Relaxed structures: YCd2SbO6

Shear strain was applied to YCd2SbO6 between [0001] and [11-20]. The strain is the decrease of the right angle between them, in hundredths of a radian. Indices refer to the conventional cell of the ordered crystal (R3). Only the atoms relaxed in the strained cells.

YCd2SbO6 (R3), relaxed in HSE06:
{"group": "R3", "cell": {"a": 5.583, "c": 14.571}, "sites": [["Cd", "3a", 0, 0, 0.2228], ["Cd", "3a", 0, 0, 0.7279], ["O", "9b", 0.0299, 0.7352, 0.591], ["O", "9b", 0.0586, 0.3447, 0.1004], ["Sb", "3a", 0, 0, 0.5056], ["Y", "3a", 0, 0, 0.0001]]}

YCd2SbO6 (R3), +0.75% shear strain between [0001] and [11-20], relaxed in HSE06:
10
Lattice="-4.8465 2.7735 1.6118 -4.857 -0.0182 -3.2236 -4.8675 -2.8099 1.6118" pbc="T T T"
O -5.958 -0.68 -1.423
O -8.245 1 -1.332
O -8.253 -1.695 -0.231
Cd -11.324 -0.041 0.002
Sb -7.204 -0.027 0
Cd -3.965 -0.013 -0.003
O -5.957 1.537 0.148
O -5.964 -0.928 1.283
O -8.253 0.605 1.556
Y -4.846 2.772 1.611

YCd2SbO6 (R3), +0.75% shear strain between [0001] and [11-20], relaxed in PBEsol:
10
Lattice="-4.8385 2.7737 1.6119 -4.849 -0.0182 -3.2237 -4.8595 -2.81 1.6119" pbc="T T T"
O -5.937 -0.69 -1.428
O -8.238 1.008 -1.345
O -8.247 -1.71 -0.233
Cd -11.311 -0.041 0.002
Sb -7.195 -0.027 0
Cd -3.963 -0.013 -0.003
O -5.937 1.546 0.143
O -5.942 -0.926 1.294
O -8.247 0.611 1.569
Y -4.838 2.772 1.612

YCd2SbO6 (R3), +0.75% shear strain between [0001] and [11-20], relaxed in r2SCAN:
10
Lattice="-4.8397 2.7811 1.6162 -4.8502 -0.0182 -3.2324 -4.8606 -2.8176 1.6162" pbc="T T T"
O -5.946 -0.683 -1.426
O -8.236 1.005 -1.337
O -8.245 -1.701 -0.234
Cd -11.305 -0.041 0.002
Sb -7.196 -0.028 0
Cd -3.959 -0.013 -0.003
O -5.946 1.541 0.148
O -5.951 -0.929 1.287
O -8.245 0.605 1.563
Y -4.841 2.779 1.616

YCd2SbO6 (R3), +1.5% shear strain between [0001] and [11-20], relaxed in HSE06:
10
Lattice="-4.836 2.7553 1.6118 -4.857 -0.0364 -3.2236 -4.878 -2.828 1.6118" pbc="T T T"
O -5.956 -0.705 -1.422
O -8.239 0.969 -1.335
O -8.257 -1.723 -0.234
Cd -11.324 -0.082 0.005
Sb -7.204 -0.055 0
Cd -3.965 -0.025 -0.005
O -5.954 1.512 0.152
O -5.968 -0.95 1.286
O -8.255 0.575 1.554
Y -4.836 2.751 1.611

YCd2SbO6 (R3), +1.5% shear strain between [0001] and [11-20], relaxed in PBEsol:
10
Lattice="-4.8281 2.7555 1.6119 -4.849 -0.0364 -3.2237 -4.8699 -2.8282 1.6119" pbc="T T T"
O -5.935 -0.715 -1.427
O -8.231 0.977 -1.349
O -8.251 -1.738 -0.235
Cd -11.311 -0.082 0.005
Sb -7.195 -0.055 0
Cd -3.962 -0.025 -0.006
O -5.935 1.522 0.147
O -5.946 -0.948 1.297
O -8.249 0.58 1.568
Y -4.828 2.752 1.611

YCd2SbO6 (R3), +1.5% shear strain between [0001] and [11-20], relaxed in r2SCAN:
10
Lattice="-4.8292 2.7629 1.6162 -4.8502 -0.0365 -3.2324 -4.8711 -2.8358 1.6162" pbc="T T T"
O -5.944 -0.708 -1.425
O -8.23 0.974 -1.34
O -8.249 -1.73 -0.236
Cd -11.305 -0.083 0.004
Sb -7.196 -0.055 0
Cd -3.959 -0.026 -0.005
O -5.944 1.517 0.152
O -5.955 -0.95 1.289
O -8.247 0.575 1.561
Y -4.831 2.759 1.616

YCd2SbO6 (R3), +2.25% shear strain between [0001] and [11-20], relaxed in HSE06:
10
Lattice="-4.8255 2.7371 1.6118 -4.857 -0.0545 -3.2236 -4.8885 -2.8462 1.6118" pbc="T T T"
O -5.955 -0.729 -1.421
O -8.234 0.939 -1.338
O -8.26 -1.752 -0.236
Cd -11.324 -0.123 0.007
Sb -7.204 -0.082 0
Cd -3.965 -0.038 -0.008
O -5.952 1.487 0.156
O -5.972 -0.972 1.289
O -8.257 0.544 1.553
Y -4.826 2.731 1.611

YCd2SbO6 (R3), +2.25% shear strain between [0001] and [11-20], relaxed in PBEsol:
10
Lattice="-4.8176 2.7373 1.6119 -4.849 -0.0546 -3.2237 -4.8804 -2.8464 1.6119" pbc="T T T"
O -5.933 -0.739 -1.426
O -8.225 0.946 -1.353
O -8.254 -1.767 -0.238
Cd -11.311 -0.124 0.007
Sb -7.195 -0.082 0
Cd -3.962 -0.038 -0.009
O -5.933 1.497 0.152
O -5.949 -0.969 1.3
O -8.252 0.55 1.567
Y -4.818 2.731 1.611

YCd2SbO6 (R3), +2.25% shear strain between [0001] and [11-20], relaxed in r2SCAN:
10
Lattice="-4.8187 2.7447 1.6162 -4.8502 -0.0547 -3.2324 -4.8816 -2.8541 1.6162" pbc="T T T"
O -5.942 -0.732 -1.424
O -8.224 0.943 -1.344
O -8.252 -1.759 -0.239
Cd -11.305 -0.124 0.006
Sb -7.196 -0.083 0
Cd -3.959 -0.039 -0.008
O -5.942 1.493 0.157
O -5.958 -0.972 1.292
O -8.25 0.544 1.56
Y -4.821 2.739 1.615
